Relaxed structures: Sc2PdAuGa4

In Sc2PdAuGa4, every Sc atom was replaced by Ti or Zr. Each began in the structure of Sc2PdAuGa4, and the atoms and the lattice relaxed within its symmetry.

Sc2PdAuGa4 (Amm2), relaxed in PBEsol (VASP):
{"group": "Amm2", "cell": {"a": 6.417, "b": 4.266, "c": 9.83}, "sites": [["Au", "2b", 0.5, 0, 0.8788], ["Ga", "4c", 0.198, 0, 0.7043], ["Ga", "4c", 0.2923, 0, 0.4554], ["Pd", "2a", 0, 0, 0.2818], ["Sc", "2a", 0, 0, 0.997], ["Sc", "2b", 0.5, 0, 0.1668]]}

Sc2PdAuGa4 (Amm2), relaxed in TM (VASP):
{"group": "Amm2", "cell": {"a": 6.394, "b": 4.278, "c": 9.869}, "sites": [["Au", "2b", 0.5, 0, 0.8778], ["Ga", "4c", 0.1989, 0, 0.7027], ["Ga", "4c", 0.2956, 0, 0.4576], ["Pd", "2a", 0, 0, 0.2825], ["Sc", "2a", 0, 0, 0.996], ["Sc", "2b", 0.5, 0, 0.1668]]}

Ti2PdAuGa4 (Amm2), unstable to distortion according to a learned potential, relaxed in PBEsol (VASP):
{"group": "Amm2", "cell": {"a": 6.259, "b": 4.044, "c": 10.01}, "sites": [["Au", "2b", 0.5, 0, 0.8742], ["Ga", "4c", 0.2039, 0, 0.6991], ["Ga", "4c", 0.2859, 0, 0.4604], ["Pd", "2a", 0, 0, 0.2863], ["Ti", "2a", 0, 0, 0.0086], ["Ti", "2b", 0.5, 0, 0.1558]]}

Zr2PdAuGa4 (Amm2), relaxed in PBEsol (VASP):
{"group": "Amm2", "cell": {"a": 6.367, "b": 4.198, "c": 10.079}, "sites": [["Au", "2b", 0.5, 0, 0.8746], ["Ga", "4c", 0.198, 0, 0.6998], ["Ga", "4c", 0.2929, 0, 0.4601], ["Pd", "2a", 0, 0, 0.2866], ["Zr", "2a", 0, 0, 0.0002], ["Zr", "2b", 0.5, 0, 0.1625]]}

Ti2PdAuGa4 (Amm2), held on the lattice of Sc2PdAuGa4, relaxed in r2SCAN (VASP):
{"group": "Amm2", "cell": {"a": 6.469, "b": 4.289, "c": 9.89}, "sites": [["Au", "2b", 0.5, 0, 0.8839], ["Ga", "4c", 0.2038, 0, 0.7026], ["Ga", "4c", 0.2842, 0, 0.4554], ["Pd", "2a", 0, 0, 0.2779], ["Ti", "2a", 0, 0, 0.9982], ["Ti", "2b", 0.5, 0, 0.1678]]}

Ti2PdAuGa4 (Amm2), held on the lattice of Sc2PdAuGa4, relaxed in PBEsol (VASP):
{"group": "Amm2", "cell": {"a": 6.417, "b": 4.266, "c": 9.83}, "sites": [["Au", "2b", 0.5, 0, 0.883], ["Ga", "4c", 0.2032, 0, 0.7028], ["Ga", "4c", 0.2853, 0, 0.4558], ["Pd", "2a", 0, 0, 0.2785], ["Ti", "2a", 0, 0, 0.9978], ["Ti", "2b", 0.5, 0, 0.1675]]}

Ti2PdAuGa4 (Amm2), held on the lattice of Sc2PdAuGa4, relaxed in TM (VASP):
{"group": "Amm2", "cell": {"a": 6.394, "b": 4.28, "c": 9.868}, "sites": [["Au", "2b", 0.5, 0, 0.8807], ["Ga", "4c", 0.2016, 0, 0.7017], ["Ga", "4c", 0.2869, 0, 0.458], ["Pd", "2a", 0, 0, 0.28], ["Ti", "2a", 0, 0, 0.9977], ["Ti", "2b", 0.5, 0, 0.166]]}
